Relaxed structures: Mo2CuAl5

In Mo2CuAl5, every Mo atom was replaced by Ti, Ta or W. Each began in the structure of Mo2CuAl5, and the atoms and the lattice relaxed within its symmetry.

Mo2CuAl5 (P4/mmm), relaxed in LDA (SIESTA):
{"group": "P4/mmm", "cell": {"a": 3.718, "c": 8.161}, "sites": [["Al", "1c", 0.5, 0.5, 0], ["Al", "4i", 0, 0.5, 0.2628], ["Cu", "1b", 0, 0, 0.5], ["Mo", "1a", 0, 0, 0], ["Mo", "1d", 0.5, 0.5, 0.5]]}

Ti2CuAl5 (P4/mmm), relaxed in PBEsol (our DFT code):
{"group": "P4/mmm", "cell": {"a": 3.809, "c": 8.422}, "sites": [["Al", "1c", 0.5, 0.5, 0], ["Al", "4i", 0, 0.5, 0.2582], ["Cu", "1b", 0, 0, 0.5], ["Ti", "1a", 0, 0, 0], ["Ti", "1d", 0.5, 0.5, 0.5]]}

Ti2CuAl5 (P4/mmm), relaxed in LDA (SIESTA):
{"group": "P4/mmm", "cell": {"a": 3.775, "c": 8.307}, "sites": [["Al", "1c", 0.5, 0.5, 0], ["Al", "4i", 0, 0.5, 0.2594], ["Cu", "1b", 0, 0, 0.5], ["Ti", "1a", 0, 0, 0], ["Ti", "1d", 0.5, 0.5, 0.5]]}

Ta2CuAl5 (P4/mmm), relaxed in LDA (SIESTA):
{"group": "P4/mmm", "cell": {"a": 3.764, "c": 8.445}, "sites": [["Al", "1c", 0.5, 0.5, 0], ["Al", "4i", 0, 0.5, 0.2604], ["Cu", "1b", 0, 0, 0.5], ["Ta", "1a", 0, 0, 0], ["Ta", "1d", 0.5, 0.5, 0.5]]}

W2CuAl5 (P4/mmm), relaxed in LDA (SIESTA):
{"group": "P4/mmm", "cell": {"a": 3.722, "c": 8.132}, "sites": [["Al", "1c", 0.5, 0.5, 0], ["Al", "4i", 0, 0.5, 0.2615], ["Cu", "1b", 0, 0, 0.5], ["W", "1a", 0, 0, 0], ["W", "1d", 0.5, 0.5, 0.5]]}

Ta2CuAl5 (P4/mmm), held on the lattice of Mo2CuAl5, relaxed in r2SCAN (our DFT code):
{"group": "P4/mmm", "cell": {"a": 3.757, "c": 8.217}, "sites": [["Al", "1c", 0.5, 0.5, 0], ["Al", "4i", 0, 0.5, 0.2582], ["Cu", "1b", 0, 0, 0.5], ["Ta", "1a", 0, 0, 0], ["Ta", "1d", 0.5, 0.5, 0.5]]}

Ta2CuAl5 (P4/mmm), held on the lattice of Mo2CuAl5, relaxed in PBEsol (our DFT code):
{"group": "P4/mmm", "cell": {"a": 3.746, "c": 8.213}, "sites": [["Al", "1c", 0.5, 0.5, 0], ["Al", "4i", 0, 0.5, 0.2586], ["Cu", "1b", 0, 0, 0.5], ["Ta", "1a", 0, 0, 0], ["Ta", "1d", 0.5, 0.5, 0.5]]}

Ta2CuAl5 (P4/mmm), held on the lattice of Mo2CuAl5, relaxed in LDA (SIESTA):
{"group": "P4/mmm", "cell": {"a": 3.718, "c": 8.161}, "sites": [["Al", "1c", 0.5, 0.5, 0], ["Al", "4i", 0, 0.5, 0.2594], ["Cu", "1b", 0, 0, 0.5], ["Ta", "1a", 0, 0, 0], ["Ta", "1d", 0.5, 0.5, 0.5]]}
